Relaxed structures: Sr2ZrTiO6

In Sr2ZrTiO6, every Ti atom was replaced by Ru, Sn, Hf or Pb. Each began in the structure of Sr2ZrTiO6, and the atoms and the lattice relaxed within its symmetry.

Sr2ZrHfO6 (P4/mmm), unstable to distortion according to a learned potential, relaxed in PBE:
{"group": "P4/mmm", "cell": {"a": 4.161, "c": 8.323}, "sites": [["Hf", "1c", 0.5, 0.5, 0], ["O", "2e", 0, 0.5, 0.5], ["O", "2f", 0, 0.5, 0], ["O", "2h", 0.5, 0.5, 0.2491], ["Sr", "2g", 0, 0, 0.2493], ["Zr", "1d", 0.5, 0.5, 0.5]]}

Sr2ZrHfO6 (P4/mmm), held on the lattice of Sr2ZrTiO6, relaxed in PBE:
{"group": "P4/mmm", "cell": {"a": 4.075, "c": 8.081}, "sites": [["Hf", "1c", 0.5, 0.5, 0], ["O", "2e", 0, 0.5, 0.5], ["O", "2f", 0, 0.5, 0], ["O", "2h", 0.5, 0.5, 0.2493], ["Sr", "2g", 0, 0, 0.2496], ["Zr", "1d", 0.5, 0.5, 0.5]]}
